Crystal record: BiSbTe3 (Cm)

The starting structure is that of Sb2Te3 (R-3m), with 1/2 of the Sb replaced by Bi in one ordered arrangement.

The geometry is from PBE+D3(BJ) (VASP, 450 eV cutoff) under symmetry constraints. Single-point runs followed with the hybrid HSEsol (VASP). Values from the machine-learned potential PET-OMat-S+D3(BJ) follow a separate relaxation.

Computing times, on virtual CPUs of a shared server
Method | k-points | One run
PBE+D3(BJ) (VASP) | 4×4×2 | 4.4 min on 2 CPUs
r2SCAN+rVV10 (VASP) | 4×4×2 | 6.7 min on 2 CPUs
HSEsol (VASP) | 2×2×1 | 5.7 min on 1 CPU
PET-OMat-S+D3(BJ) | n/a | under 1 s on 1 CPU
One run is the wall time to compute the 15-atom cell from scratch, at fixed geometry with those k-points, plus any analysis of its bands, orbitals and charges, which differs between methods.

Spin-orbit coupling is left out of the properties listed below, though the crystal holds Bi and Te.

Monoclinic, Cm (No. 8), with a = 7.506 Å, b = 12.989 Å, c = 10.319 Å, β = 104.0°
Sb 4b (0.266, 0.3327, 0.8016), 2a (0.068, 0, 0.1981)
Te 4b (0.383, 0.1725, 0.6299), 4b (0.462, 0.3389, 0.3718), 4b (0.164, 0.1665, 0.9979), 2a (0.866, 0, 0.6313), 2a (0.446, 0, 0.3731), 2a (0.670, 0, 0.9977)
Bi 4b (0.066, 0.3340, 0.1988), 2a (0.268, 0, 0.7999)

Bi has 6 Te at 3.08 to 3.22 Å; Sb has 6 Te at 2.97 to 3.20 Å.

Method | Band gap (eV) | Formation energy (eV/atom) | Volume per atom (Å³) | Bulk modulus (GPa)
PBE+D3(BJ) | 0.08 | −0.178 | 32.54 | n/a
HSEsol | 0.36 | n/a | n/a | n/a
PET-OMat-S+D3(BJ) | n/a | −0.176 | 32.96 | 36

The PBE+D3(BJ) gap is so narrow that the bands may be crossed or inverted. The hybrid HSE06@PBE in the program GPAW has no result, as it needs a gap in the underlying bands, and they have none.

A sample of this composition has been made, with a cell that fits R-3m (Kumar et al., 2025).

At 0 K, PET-OMat-S+D3(BJ) finds no imaginary vibration in a supercell of 60 atoms.